Crystal record: Pb2Mg2S3Se (P3m1)

This crystal was modelled from Pb2Cd2S3Se (P3m1; itself made from CdS by substitution) by replacing Cd by Mg.

How was it computed?
We optimised the atoms and lattice with plane-wave PBEsol in VASP, keeping the symmetry. We then ran the hybrid HSE06@PBE (GPAW) on the result.

Computing times, on virtual CPUs of a shared server
Method | k-points | One run
PBEsol (VASP) | 7×7×2 | not given
GLLB-SC (GPAW) | 7×7×2 | 62 s on 2 CPUs
HSE06@PBE (GPAW) | 4×4×1 | 59 s on 2 CPUs
One run is the wall time to compute the 8-atom cell from scratch, at fixed geometry with those k-points, plus any analysis of its bands, orbitals and charges, which differs between methods.

A machine-learned potential finds that this structure, once disturbed, distorts and gains at least 61 meV per atom. The HSE06@PBE k-mesh misses a band edge, which was reached by a step of 0.26 eV along the PBEsol bands. Spin-orbit coupling is left out of the properties listed below, though the crystal holds Pb. The formation energy's elemental references include the S8 molecule. In PBEsol, the conduction edge lies off the points of symmetry and was only roughly located, which at times puts the electron mass 10% or more off.

Where are the atoms?
The crystal is trigonal (P3m1). Its primitive cell in JSON:
{"lattice_angstrom": [[4.1962, 0.0, 0.0], [-2.0981, 3.634, 0.0], [0.0, 0.0, 15.0569]], "species": ["S", "S", "S", "Se", "Mg", "Mg", "Pb", "Pb"], "fractional": [[0.6667, 0.3333, 0.1796], [0.0, 0.0, 0.8945], [0.6667, 0.3333, 0.6947], [0.0, 0.0, 0.4773], [0.0, 0.0, 0.7274], [0.6667, 0.3333, 0.5311], [0.0, 0.0, 0.2687], [0.6667, 0.3333, 0.9807]]}

What is known of its stability?
At 0 K, the machine-learned potential PET-OMat-S finds a vibration that is very soft or unstable.

What does the calculation predict?
Property | Method and value
Band gap (eV) | PBEsol gives 1.54, HSE06@PBE gives 2.17
Formation energy (eV/atom) | PBEsol gives −0.811
Volume per atom (Å³) | PBEsol gives 28.70
Harmonic-mean electron mass (m_e) | PBEsol gives 0.631

In PBEsol the gap is indirect; the conduction edge is mainly Pb p and S p. GLLB-SC in the program GPAW disagrees on the band gap, giving 2.97 eV.